MgC4O4 (I41/amd)

This crystal was derived from CaC4O4 (I41/amd) by replacing Ca by Mg.

How was it computed?
HSE06: hybrid DFT (VASP), gave the structure
r2SCAN: meta-GGA DFT (VASP), relaxed for itself
MACE-MPA-0: machine-learned potential, relaxed for itself

Computing times, on virtual CPUs of a shared Intel Xeon server
Method | k-points | One run
HSE06 (VASP) | 3×3×3 | 5.2 min on 16 CPUs
r2SCAN (VASP) | 5×5×5 | 3.5 min on 2 CPUs
MS0 (VASP) | 5×5×5 | 6.3 min on 1 CPU
HSE06+BSE (VASP) | 4×4×4 | 17 min on 16 CPUs
MACE-MPA-0 | n/a | under 1 s on 1 CPU
One run is the wall time to compute the 18-atom cell from scratch, at fixed geometry with those k-points, plus any analysis of its bands, orbitals and charges, which differs between methods. Semilocal runs correct the energies, forces and stresses of HSE06 (VASP) for a coarse k-mesh, and a single run's time leaves them out. The time of a method with +BSE in its name includes its semilocal bands and screening, but not the run whose gap it borrows.

A machine-learned potential finds that this structure, once disturbed, distorts and gains at least 19 meV per atom. The formation energy's elemental references include diamond-cubic C. The HSE06 k-mesh is coarse, which can put its gap about 0.05 eV off.

What does the calculation predict?
Band gap (eV): HSE06 gives 5.24, r2SCAN gives 3.99
Formation energy (eV/atom): HSE06 gives −0.993, r2SCAN gives −1.080, MACE-MPA-0 gives −1.100
Volume per atom (Å³): HSE06 gives 11.39, r2SCAN gives 11.29, MACE-MPA-0 gives 11.81
Harmonic-mean electron mass (m_e): r2SCAN gives 1.508

In HSE06 the gap is indirect. Excitons were added by the Bethe-Salpeter equation (HSE06+BSE, in VASP), on PBEsol bands moved rigidly to the gap of HSE06. In tests, such excitons' binding energies lay up to 35% above those of published calculations. The ions are held still. In a polar crystal their screening weakens the real binding, at times severalfold if it is well under 1 eV. The equation's k-mesh and limited bands can put its refractive index 5% off, or 10% near the absorption edge. HSE06's gap is often 1 to 3 eV too narrow in a wide-gap crystal, and about 1 eV in a thin film, which puts the excitons too low by as much, and an index up to 15% too high. In HSE06+BSE, the lowest direct exciton's binding energy is 2.38 eV, the lowest bright exciton's energy is 4.33 eV and the mean refractive index at 589 nm is 1.89. The binding energy counts from the smallest direct gap, and that exciton is dark or weak.

What is known of its stability?
At 0 K, MACE-MPA-0 finds it unstable, with imaginary vibration at the zone centre (down to 94i cm⁻¹).

Where are the atoms?
The crystal is tetragonal (I41/amd). Its primitive cell in POSCAR format:
MgC4O4
1.0
-3.129 5.234 -3.129
3.129 5.234 3.129
3.129 -5.234 -3.129
C O Mg
8 8 2
Direct
0.8048 0.8048 0
0.9452 0.4452 0.5
0.5548 0.0548 0.5
0.1952 0.1952 0
0.9426 0.9426 0
0.8074 0.3074 0.5
0.6926 0.1926 0.5
0.0574 0.0574 0
0.5718 0.7479 0.8239
0.1782 0.5021 0.6761
0.4979 0.174 0.6761
0.2521 0.076 0.8239
0.924 0.7479 0.1761
0.826 0.5021 0.3239
0.4979 0.8218 0.3239
0.2521 0.4282 0.1761
0.25 0.75 0.5
0.5 0.5 0